Relaxed structures: AlB3N4

One point defect at a time was put into AlB3N4: B vacancy; N interstitial. The perfect cell has 32 atoms. Its lattice was held, and the atoms relaxed.

AlB3N4 (P-43m), relaxed in HSE06 (VASP):
{"group": "P-43m", "cell": {"a": 3.809}, "sites": [["Al", "1b", 0.5, 0.5, 0.5], ["B", "3d", 0, 0, 0.5], ["N", "4e", 0.2316, 0.2316, 0.2316]]}

AlB3N4 (P-43m), relaxed in N12 (VASP):
{"group": "P-43m", "cell": {"a": 3.779}, "sites": [["Al", "1b", 0.5, 0.5, 0.5], ["B", "3d", 0, 0, 0.5], ["N", "4e", 0.2317, 0.2317, 0.2317]]}

A neutral B vacancy in AlB3N4 (P-43m), 32-atom cell, spin-polarized, relaxed in HSE06 (VASP):
{"group": "I-42m", "cell": {"a": 7.617, "c": 7.617}, "sites": [["Al", "8i", 0.2419, 0.2419, 0.4969], ["B", "2a", 0, 0, 0], ["B", "4c", 0, 0.5, 0], ["B", "16j", 0.001, 0.2524, 0.7589], ["N", "8i", 0.1189, 0.1189, 0.128], ["N", "8i", 0.1289, 0.1289, 0.665], ["N", "16j", 0.1105, 0.3827, 0.368]]}

A neutral B vacancy in AlB3N4 (P-43m), 32-atom cell, spin-polarized, relaxed in PBEsol (VASP) (doubtful):
{"group": "I-42m", "cell": {"a": 7.64, "c": 7.64}, "sites": [["Al", "8i", 0.2366, 0.2366, 0.4982], ["B", "2a", 0, 0, 0], ["B", "4c", 0, 0.5, 0], ["B", "16j", 0.0016, 0.251, 0.76], ["N", "8i", 0.1203, 0.1203, 0.1253], ["N", "8i", 0.1231, 0.1231, 0.6672], ["N", "16j", 0.1095, 0.3821, 0.3681]]}

A neutral B vacancy in AlB3N4 (P-43m), 32-atom cell, spin-polarized, relaxed in r2SCAN (VASP):
{"group": "I-42m", "cell": {"a": 7.647, "c": 7.647}, "sites": [["Al", "8i", 0.2419, 0.2419, 0.4972], ["B", "2a", 0, 0, 0], ["B", "4c", 0, 0.5, 0], ["B", "16j", 0.0018, 0.252, 0.7585], ["N", "8i", 0.119, 0.119, 0.1278], ["N", "8i", 0.1295, 0.1295, 0.6653], ["N", "16j", 0.1105, 0.3823, 0.3684]]}

A neutral B vacancy in AlB3N4 (P-43m), 32-atom cell, spin-polarized, relaxed in N12 (VASP):
{"group": "I-42m", "cell": {"a": 7.558, "c": 7.558}, "sites": [["Al", "8i", 0.2413, 0.2413, 0.4971], ["B", "2a", 0, 0, 0], ["B", "4c", 0, 0.5, 0], ["B", "16j", 0.0019, 0.2521, 0.7586], ["N", "8i", 0.1188, 0.1188, 0.1279], ["N", "8i", 0.1295, 0.1295, 0.6661], ["N", "16j", 0.11, 0.3826, 0.3684]]}

A neutral N interstitial in AlB3N4 (P-43m), 32-atom cell, spin-polarized, relaxed in HSE06 (VASP):
33
Lattice="3.8087 3.8087 3.8087 -3.8087 3.8087 -3.8087 -3.8087 -3.8087 3.8087" pbc="T T T"
Al -1.739 5.711 -1.732
N -0.889 2.838 -0.863
N -2.91 0.896 -0.835
N -4.567 2.883 -0.846
N -2.858 4.705 -0.784
B -5.588 0.143 0.075
B -1.897 0.122 0.072
B -3.738 1.903 0.061
B 0.038 1.902 0.077
B -1.905 3.695 0.082
N -6.661 -0.57 0.95
N -4.571 0.909 0.965
N -0.895 0.971 1.01
N 0.978 2.838 1.004
N -2.929 2.911 0.962
N -0.884 4.43 0.999
B -3.728 -0.141 1.912
Al -1.772 5.709 1.888
Al 1.847 5.711 1.855
B 0.044 0.122 2.012
B 0.034 3.695 2.02
Al -2.004 1.922 2.119
N -2.806 0.526 2.921
N -2.843 -2.827 2.959
N -0.846 2.911 3.045
N -3.592 2.604 3.708
B -1.797 -0.141 3.843
B -3.737 1.201 3.852
B 0.055 1.903 3.854
N -0.85 0.909 4.687
N 0.961 2.883 4.683
B 0.04 0.143 5.704
N -0.834 -0.57 6.776

A neutral N interstitial in AlB3N4 (P-43m), 32-atom cell, spin-polarized, relaxed in PBEsol (VASP):
33
Lattice="3.8198 3.8198 3.8198 -3.8198 3.8198 -3.8198 -3.8198 -3.8198 3.8198" pbc="T T T"
Al -1.743 5.726 -1.735
N -0.892 2.846 -0.864
N -2.92 0.897 -0.836
N -4.578 2.893 -0.847
N -2.868 4.717 -0.784
B -5.602 0.146 0.074
B -1.904 0.123 0.073
B -3.748 1.908 0.061
B 0.038 1.907 0.078
B -1.912 3.705 0.08
N -6.679 -0.567 0.954
N -4.581 0.91 0.967
N -0.898 0.973 1.014
N 0.98 2.846 1.007
N -2.939 2.921 0.963
N -0.886 4.441 1.002
B -3.741 -0.143 1.917
Al -1.777 5.726 1.893
Al 1.851 5.726 1.858
B 0.042 0.123 2.019
B 0.036 3.705 2.027
Al -2.013 1.93 2.129
N -2.815 0.523 2.931
N -2.853 -2.835 2.969
N -0.847 2.921 3.055
N -3.597 2.609 3.713
B -1.801 -0.143 3.857
B -3.748 1.202 3.864
B 0.055 1.908 3.864
N -0.851 0.91 4.697
N 0.963 2.893 4.694
B 0.041 0.146 5.718
N -0.838 -0.567 6.795

A neutral N interstitial in AlB3N4 (P-43m), 32-atom cell, spin-polarized, relaxed in r2SCAN (VASP):
33
Lattice="3.8234 3.8234 3.8234 -3.8234 3.8234 -3.8234 -3.8234 -3.8234 3.8234" pbc="T T T"
Al -1.748 5.732 -1.74
N -0.894 2.846 -0.866
N -4.588 2.892 -0.851
N -2.919 0.902 -0.839
N -2.869 4.725 -0.789
B -5.609 0.146 0.079
B -1.903 0.123 0.071
B -3.752 1.911 0.061
B 0.038 1.909 0.078
B -1.912 3.709 0.084
N -6.68 -0.573 0.96
N -4.59 0.915 0.971
N -0.902 0.975 1.017
N 0.982 2.846 1.01
N -2.937 2.921 0.966
N -0.888 4.452 1.004
B -3.739 -0.143 1.921
Al -1.781 5.729 1.897
Al 1.856 5.732 1.864
B 0.044 0.123 2.019
B 0.031 3.709 2.028
Al -2.014 1.931 2.13
N -2.816 0.527 2.932
N -2.854 -2.835 2.97
N -0.851 2.921 3.053
N -3.594 2.606 3.71
B -1.806 -0.143 3.854
B -3.752 1.206 3.867
B 0.055 1.911 3.868
N -0.855 0.915 4.706
N 0.966 2.892 4.704
B 0.037 0.146 5.724
N -0.844 -0.573 6.795

A neutral N interstitial in AlB3N4 (P-43m), 32-atom cell, spin-polarized, relaxed in N12 (VASP):
33
Lattice="3.7788 3.7788 3.7788 -3.7788 3.7788 -3.7788 -3.7788 -3.7788 3.7788" pbc="T T T"
Al -1.726 5.663 -1.718
N -0.882 2.815 -0.856
N -2.887 0.891 -0.826
N -4.532 2.86 -0.839
N -2.838 4.67 -0.777
B -5.543 0.142 0.074
B -1.883 0.121 0.071
B -3.709 1.889 0.06
B 0.038 1.887 0.077
B -1.89 3.667 0.079
N -6.603 -0.563 0.949
N -4.535 0.903 0.955
N -0.888 0.962 1.003
N 0.971 2.815 0.997
N -2.905 2.888 0.954
N -0.877 4.396 0.991
Al 1.833 5.663 1.84
B -3.7 -0.139 1.896
Al -1.759 5.664 1.874
B 0.044 0.121 1.998
B 0.035 3.667 2.004
Al -1.987 1.908 2.102
N -2.821 -2.804 2.936
N -2.783 0.521 2.898
N -0.839 2.888 3.02
N -3.565 2.577 3.68
B -1.782 -0.139 3.814
B -3.707 1.187 3.822
B 0.055 1.889 3.823
N -0.841 0.903 4.649
N 0.953 2.86 4.646
B 0.04 0.142 5.658
N -0.835 -0.563 6.718
